Relaxed structures: PbGeCSe

In PbGeCSe, every Se atom was replaced by S or Te. Each began in the structure of PbGeCSe, and the atoms and the lattice relaxed within its symmetry.

PbGeCTe (R3m), relaxed in rev-vdW-DF2 (VASP):
{"group": "R3m", "cell": {"a": 3.309, "c": 27.416}, "sites": [["C", "3a", 0, 0, 0.5087], ["Ge", "3a", 0, 0, 0.861], ["Pb", "3a", 0, 0, 0.4184], ["Te", "3a", 0, 0, 0.9619]]}

PbGeCTe (R3m), held on the lattice of PbGeCSe, relaxed in rev-vdW-DF2 (VASP):
{"group": "R3m", "cell": {"a": 3.252, "c": 26.206}, "sites": [["C", "3a", 0, 0, 0.4917], ["Ge", "3a", 0, 0, 0.1385], ["Pb", "3a", 0, 0, 0.5845], ["Te", "3a", 0, 0, 0.0353]]}
